Relaxed structures: InGa4PSb4

In InGa4PSb4, every Sb atom was replaced by As or Bi. Each began in the structure of InGa4PSb4, and the atoms and the lattice relaxed within its symmetry.

InGa4PSb4 (R3m), relaxed in optPBE-vdW (VASP):
{"group": "R3m", "cell": {"a": 4.379, "c": 53.818}, "sites": [["Ga", "3a", 0, 0, 0.1992], ["Ga", "3a", 0, 0, 0.398], ["Ga", "3a", 0, 0, 0.5998], ["Ga", "3a", 0, 0, 0.7987], ["In", "3a", 0, 0, 0.005], ["P", "3a", 0, 0, 0.053], ["Sb", "3a", 0, 0, 0.2494], ["Sb", "3a", 0, 0, 0.4485], ["Sb", "3a", 0, 0, 0.6496], ["Sb", "3a", 0, 0, 0.8489]]}

InGa4PSb4 (R3m), relaxed in r2SCAN+SOC (our DFT code):
{"group": "R3m", "cell": {"a": 4.305, "c": 52.933}, "sites": [["Ga", "3a", 0, 0, 0.2012], ["Ga", "3a", 0, 0, 0.4003], ["Ga", "3a", 0, 0, 0.6017], ["Ga", "3a", 0, 0, 0.8008], ["In", "3a", 0, 0, 0.9953], ["P", "3a", 0, 0, 0.9471], ["Sb", "3a", 0, 0, 0.1511], ["Sb", "3a", 0, 0, 0.3505], ["Sb", "3a", 0, 0, 0.5514], ["Sb", "3a", 0, 0, 0.7506]]}

InGa4PSb4 (R3m), relaxed in HSE06 (our DFT code):
{"group": "R3m", "cell": {"a": 4.308, "c": 52.971}, "sites": [["Ga", "3a", 0, 0, 0.2012], ["Ga", "3a", 0, 0, 0.4003], ["Ga", "3a", 0, 0, 0.6017], ["Ga", "3a", 0, 0, 0.8007], ["In", "3a", 0, 0, 0.9954], ["P", "3a", 0, 0, 0.9472], ["Sb", "3a", 0, 0, 0.1511], ["Sb", "3a", 0, 0, 0.3504], ["Sb", "3a", 0, 0, 0.5514], ["Sb", "3a", 0, 0, 0.7506]]}

InGa4PSb4 (R3m), relaxed in HSEsol (our DFT code):
{"group": "R3m", "cell": {"a": 4.263, "c": 52.448}, "sites": [["Ga", "3a", 0, 0, 0.2012], ["Ga", "3a", 0, 0, 0.4003], ["Ga", "3a", 0, 0, 0.6017], ["Ga", "3a", 0, 0, 0.8007], ["In", "3a", 0, 0, 0.9953], ["P", "3a", 0, 0, 0.9471], ["Sb", "3a", 0, 0, 0.1511], ["Sb", "3a", 0, 0, 0.3505], ["Sb", "3a", 0, 0, 0.5514], ["Sb", "3a", 0, 0, 0.7506]]}

InGa4PSb4 (R3m), relaxed in WC (SIESTA):
{"group": "R3m", "cell": {"a": 4.318, "c": 53.093}, "sites": [["Ga", "3a", 0, 0, 0.2013], ["Ga", "3a", 0, 0, 0.4003], ["Ga", "3a", 0, 0, 0.602], ["Ga", "3a", 0, 0, 0.8008], ["In", "3a", 0, 0, 0.995], ["P", "3a", 0, 0, 0.9469], ["Sb", "3a", 0, 0, 0.1512], ["Sb", "3a", 0, 0, 0.3504], ["Sb", "3a", 0, 0, 0.5516], ["Sb", "3a", 0, 0, 0.7506]]}

InGa4PAs4 (R3m), relaxed in r2SCAN (our DFT code):
{"group": "R3m", "cell": {"a": 4.036, "c": 49.656}, "sites": [["As", "3a", 0, 0, 0.2486], ["As", "3a", 0, 0, 0.4506], ["As", "3a", 0, 0, 0.6473], ["As", "3a", 0, 0, 0.8496], ["Ga", "3a", 0, 0, 0.1992], ["Ga", "3a", 0, 0, 0.4011], ["Ga", "3a", 0, 0, 0.5982], ["Ga", "3a", 0, 0, 0.8002], ["In", "3a", 0, 0, 0.0018], ["P", "3a", 0, 0, 0.0533]]}

InGa4PAs4 (R3m), relaxed in PBEsol (our DFT code):
{"group": "R3m", "cell": {"a": 4.028, "c": 49.553}, "sites": [["As", "3a", 0, 0, 0.2487], ["As", "3a", 0, 0, 0.4505], ["As", "3a", 0, 0, 0.6474], ["As", "3a", 0, 0, 0.8496], ["Ga", "3a", 0, 0, 0.1992], ["Ga", "3a", 0, 0, 0.401], ["Ga", "3a", 0, 0, 0.5982], ["Ga", "3a", 0, 0, 0.8001], ["In", "3a", 0, 0, 0.002], ["P", "3a", 0, 0, 0.0533]]}

InGa4PAs4 (R3m), relaxed in r2SCAN+SOC (our DFT code):
{"group": "R3m", "cell": {"a": 4.035, "c": 49.651}, "sites": [["As", "3a", 0, 0, 0.1504], ["As", "3a", 0, 0, 0.3527], ["As", "3a", 0, 0, 0.5494], ["As", "3a", 0, 0, 0.7513], ["Ga", "3a", 0, 0, 0.1998], ["Ga", "3a", 0, 0, 0.4018], ["Ga", "3a", 0, 0, 0.5989], ["Ga", "3a", 0, 0, 0.8008], ["In", "3a", 0, 0, 0.9982], ["P", "3a", 0, 0, 0.9468]]}

InGa4PAs4 (R3m), relaxed in HSE06 (our DFT code):
{"group": "R3m", "cell": {"a": 4.045, "c": 49.741}, "sites": [["As", "3a", 0, 0, 0.2487], ["As", "3a", 0, 0, 0.4505], ["As", "3a", 0, 0, 0.6475], ["As", "3a", 0, 0, 0.8496], ["Ga", "3a", 0, 0, 0.1992], ["Ga", "3a", 0, 0, 0.401], ["Ga", "3a", 0, 0, 0.5983], ["Ga", "3a", 0, 0, 0.8001], ["In", "3a", 0, 0, 0.0018], ["P", "3a", 0, 0, 0.0531]]}

InGa4PAs4 (R3m), relaxed in HSEsol (our DFT code):
{"group": "R3m", "cell": {"a": 4.006, "c": 49.282}, "sites": [["As", "3a", 0, 0, 0.2487], ["As", "3a", 0, 0, 0.4506], ["As", "3a", 0, 0, 0.6474], ["As", "3a", 0, 0, 0.8496], ["Ga", "3a", 0, 0, 0.1992], ["Ga", "3a", 0, 0, 0.401], ["Ga", "3a", 0, 0, 0.5983], ["Ga", "3a", 0, 0, 0.8002], ["In", "3a", 0, 0, 0.0019], ["P", "3a", 0, 0, 0.0532]]}

InGa4PAs4 (R3m), relaxed in WC (SIESTA):
{"group": "R3m", "cell": {"a": 4.06, "c": 49.931}, "sites": [["As", "3a", 0, 0, 0.2487], ["As", "3a", 0, 0, 0.4505], ["As", "3a", 0, 0, 0.6475], ["As", "3a", 0, 0, 0.8496], ["Ga", "3a", 0, 0, 0.1992], ["Ga", "3a", 0, 0, 0.401], ["Ga", "3a", 0, 0, 0.5983], ["Ga", "3a", 0, 0, 0.8001], ["In", "3a", 0, 0, 0.002], ["P", "3a", 0, 0, 0.0532]]}

InGa4PBi4 (R3m), relaxed in PBEsol (our DFT code):
{"group": "R3m", "cell": {"a": 4.398, "c": 54.559}, "sites": [["Bi", "3a", 0, 0, 0.2493], ["Bi", "3a", 0, 0, 0.4474], ["Bi", "3a", 0, 0, 0.6502], ["Bi", "3a", 0, 0, 0.8483], ["Ga", "3a", 0, 0, 0.1991], ["Ga", "3a", 0, 0, 0.3968], ["Ga", "3a", 0, 0, 0.6003], ["Ga", "3a", 0, 0, 0.798], ["In", "3a", 0, 0, 0.0071], ["P", "3a", 0, 0, 0.0535]]}

InGa4PBi4 (R3m), relaxed in optPBE-vdW (VASP):
{"group": "R3m", "cell": {"a": 4.499, "c": 55.696}, "sites": [["Bi", "3a", 0, 0, 0.2494], ["Bi", "3a", 0, 0, 0.4475], ["Bi", "3a", 0, 0, 0.6503], ["Bi", "3a", 0, 0, 0.8484], ["Ga", "3a", 0, 0, 0.1991], ["Ga", "3a", 0, 0, 0.3969], ["Ga", "3a", 0, 0, 0.6003], ["Ga", "3a", 0, 0, 0.798], ["In", "3a", 0, 0, 0.0069], ["P", "3a", 0, 0, 0.0532]]}

InGa4PBi4 (R3m), relaxed in r2SCAN+SOC (our DFT code):
{"group": "R3m", "cell": {"a": 4.431, "c": 54.782}, "sites": [["Bi", "3a", 0, 0, 0.2495], ["Bi", "3a", 0, 0, 0.4474], ["Bi", "3a", 0, 0, 0.6504], ["Bi", "3a", 0, 0, 0.8483], ["Ga", "3a", 0, 0, 0.1992], ["Ga", "3a", 0, 0, 0.3967], ["Ga", "3a", 0, 0, 0.6005], ["Ga", "3a", 0, 0, 0.7979], ["In", "3a", 0, 0, 0.0068], ["P", "3a", 0, 0, 0.0533]]}

InGa4PBi4 (R3m), relaxed in HSE06 (our DFT code):
{"group": "R3m", "cell": {"a": 4.425, "c": 54.529}, "sites": [["Bi", "3a", 0, 0, 0.2496], ["Bi", "3a", 0, 0, 0.4477], ["Bi", "3a", 0, 0, 0.6504], ["Bi", "3a", 0, 0, 0.8485], ["Ga", "3a", 0, 0, 0.1992], ["Ga", "3a", 0, 0, 0.3971], ["Ga", "3a", 0, 0, 0.6004], ["Ga", "3a", 0, 0, 0.7981], ["In", "3a", 0, 0, 0.0062], ["P", "3a", 0, 0, 0.0529]]}

InGa4PBi4 (R3m), relaxed in HSEsol (our DFT code):
{"group": "R3m", "cell": {"a": 4.375, "c": 53.934}, "sites": [["Bi", "3a", 0, 0, 0.1515], ["Bi", "3a", 0, 0, 0.3497], ["Bi", "3a", 0, 0, 0.5523], ["Bi", "3a", 0, 0, 0.7504], ["Ga", "3a", 0, 0, 0.2019], ["Ga", "3a", 0, 0, 0.3997], ["Ga", "3a", 0, 0, 0.6029], ["Ga", "3a", 0, 0, 0.8008], ["In", "3a", 0, 0, 0.9938], ["P", "3a", 0, 0, 0.947]]}

InGa4PBi4 (R3m), relaxed in WC (SIESTA):
{"group": "R3m", "cell": {"a": 4.432, "c": 54.891}, "sites": [["Bi", "3a", 0, 0, 0.2494], ["Bi", "3a", 0, 0, 0.4473], ["Bi", "3a", 0, 0, 0.6504], ["Bi", "3a", 0, 0, 0.8483], ["Ga", "3a", 0, 0, 0.1991], ["Ga", "3a", 0, 0, 0.3967], ["Ga", "3a", 0, 0, 0.6004], ["Ga", "3a", 0, 0, 0.7979], ["In", "3a", 0, 0, 0.007], ["P", "3a", 0, 0, 0.0535]]}

InGa4PBi4 (R3m), held on the lattice of InGa4PSb4, relaxed in r2SCAN (our DFT code):
{"group": "R3m", "cell": {"a": 4.306, "c": 52.936}, "sites": [["Bi", "3a", 0, 0, 0.2494], ["Bi", "3a", 0, 0, 0.4474], ["Bi", "3a", 0, 0, 0.6501], ["Bi", "3a", 0, 0, 0.8483], ["Ga", "3a", 0, 0, 0.199], ["Ga", "3a", 0, 0, 0.3967], ["Ga", "3a", 0, 0, 0.6002], ["Ga", "3a", 0, 0, 0.7979], ["In", "3a", 0, 0, 0.0069], ["P", "3a", 0, 0, 0.054]]}

InGa4PBi4 (R3m), held on the lattice of InGa4PSb4, relaxed in PBEsol (our DFT code):
{"group": "R3m", "cell": {"a": 4.287, "c": 52.738}, "sites": [["Bi", "3a", 0, 0, 0.2493], ["Bi", "3a", 0, 0, 0.4472], ["Bi", "3a", 0, 0, 0.6502], ["Bi", "3a", 0, 0, 0.8481], ["Ga", "3a", 0, 0, 0.1989], ["Ga", "3a", 0, 0, 0.3964], ["Ga", "3a", 0, 0, 0.6002], ["Ga", "3a", 0, 0, 0.7977], ["In", "3a", 0, 0, 0.0075], ["P", "3a", 0, 0, 0.0545]]}

InGa4PBi4 (R3m), held on the lattice of InGa4PSb4, relaxed in r2SCAN+SOC (our DFT code):
{"group": "R3m", "cell": {"a": 4.305, "c": 52.934}, "sites": [["Bi", "3a", 0, 0, 0.1518], ["Bi", "3a", 0, 0, 0.3498], ["Bi", "3a", 0, 0, 0.5527], ["Bi", "3a", 0, 0, 0.7506], ["Ga", "3a", 0, 0, 0.2022], ["Ga", "3a", 0, 0, 0.3997], ["Ga", "3a", 0, 0, 0.6035], ["Ga", "3a", 0, 0, 0.801], ["In", "3a", 0, 0, 0.9929], ["P", "3a", 0, 0, 0.9458]]}

InGa4PBi4 (R3m), held on the lattice of InGa4PSb4, relaxed in HSE06 (our DFT code):
{"group": "R3m", "cell": {"a": 4.308, "c": 52.973}, "sites": [["Bi", "3a", 0, 0, 0.2495], ["Bi", "3a", 0, 0, 0.4475], ["Bi", "3a", 0, 0, 0.6502], ["Bi", "3a", 0, 0, 0.8484], ["Ga", "3a", 0, 0, 0.1991], ["Ga", "3a", 0, 0, 0.3969], ["Ga", "3a", 0, 0, 0.6002], ["Ga", "3a", 0, 0, 0.798], ["In", "3a", 0, 0, 0.0065], ["P", "3a", 0, 0, 0.0536]]}

InGa4PBi4 (R3m), held on the lattice of InGa4PSb4, relaxed in HSEsol (our DFT code):
{"group": "R3m", "cell": {"a": 4.263, "c": 52.445}, "sites": [["Bi", "3a", 0, 0, 0.2494], ["Bi", "3a", 0, 0, 0.4475], ["Bi", "3a", 0, 0, 0.6502], ["Bi", "3a", 0, 0, 0.8484], ["Ga", "3a", 0, 0, 0.1991], ["Ga", "3a", 0, 0, 0.3969], ["Ga", "3a", 0, 0, 0.6002], ["Ga", "3a", 0, 0, 0.798], ["In", "3a", 0, 0, 0.0065], ["P", "3a", 0, 0, 0.0537]]}

InGa4PBi4 (R3m), held on the lattice of InGa4PSb4, relaxed in WC (SIESTA):
{"group": "R3m", "cell": {"a": 4.318, "c": 53.091}, "sites": [["Bi", "3a", 0, 0, 0.1519], ["Bi", "3a", 0, 0, 0.3496], ["Bi", "3a", 0, 0, 0.5529], ["Bi", "3a", 0, 0, 0.7507], ["Ga", "3a", 0, 0, 0.2023], ["Ga", "3a", 0, 0, 0.3997], ["Ga", "3a", 0, 0, 0.6037], ["Ga", "3a", 0, 0, 0.8011], ["In", "3a", 0, 0, 0.9926], ["P", "3a", 0, 0, 0.9455]]}
